Orthorhombic Fe5Ge from first principles

The starting structure is a calculated one from the Alexandria database (agm001192520).

How was it computed?
Our DFT code relaxed the cell in r2SCAN, with our DFT code's soft PAW datasets, plane waves to 500 eV, Gaussian smearing of 0.1 eV. A copy was also relaxed with the hybrid HSE06 (our DFT code) and PBEsol (our DFT code).

Computing times, on virtual CPUs of a shared AMD EPYC server
Method | k-points | One run
r2SCAN (our DFT code) | 10×10×13 | 2 min on 2 CPUs
PBEsol (our DFT code) | 10×10×13 | 3 min on 1 CPU
r2SCAN+rVV10 (our DFT code) | 10×10×13 | 70 s on 2 CPUs
TM (VASP) | 10×10×13 | not given
HSE06 (our DFT code) | 8×8×11 | 2.1 min on 16 CPUs
PBEsol+DMFT (w2dynamics) | 12×10×10 | not given
One run is the wall time to compute the 6-atom cell from scratch, at fixed geometry with those k-points, plus any analysis of its bands, orbitals and charges, which differs between methods. DMFT's k-points and times are for primitive cells, which can have fewer atoms, and one run covers its bands and all the iterations of its loop.

r2SCAN tends to overstate a metal's moments. HSE06 tends to make a metal's bands too wide and its moments too large, so a GGA is often nearer to measurement. Bulk Fe5Ge was computed with parallel spins. At its relaxed geometry under PBEsol, one antiparallel start ends within 15 meV per magnetic atom, so the true order is left open. That test may not hold for r2SCAN, which finds much larger moments.

Where are the atoms?
The crystal is orthorhombic (Cmmm). Its primitive cell in extended XYZ format, in Å:
6
Lattice="1.9757 -5.8738 0 1.9757 5.8738 0 0 0 3.1327" pbc="T T T"
Fe 0 0 0
Fe 1.976 -1.992 0
Fe 1.976 1.992 0
Fe 1.976 -3.95 1.566
Fe 1.976 3.95 1.566
Ge 1.976 0 1.566

What does the calculation predict?
Formation energy (eV/atom): r2SCAN gives −0.032, HSE06 gives −0.096, PBEsol gives −0.068
Spin moment per atom (μB): r2SCAN gives 2.18, HSE06 gives 2.42, PBEsol gives 1.46
Volume per atom (Å³): r2SCAN gives 12.12, HSE06 gives 12.79, PBEsol gives 11.04
Bulk modulus (GPa): PBEsol gives 186

It has no band gap in r2SCAN, and the states at the Fermi level are mainly Fe d. It has none in HSE06 either. The machine-learned potential PET-OMat-S disagrees on the bulk modulus, giving 128 GPa. Dynamical mean-field theory (PBEsol+DMFT in w2dynamics; U = 6.6 eV and J = 0.82 eV on Fe d) describes the paramagnet at 600 K. Such results depend on U and J. The paramagnet is a bad metal, in which d electrons of Fe scatter too strongly to form quasiparticles, so it has no mass enhancement. It has unscreened d moments of up to 2.2 μB.

What is known of its stability?
At 0 K, r2SCAN finds no imaginary vibration at the zone centre.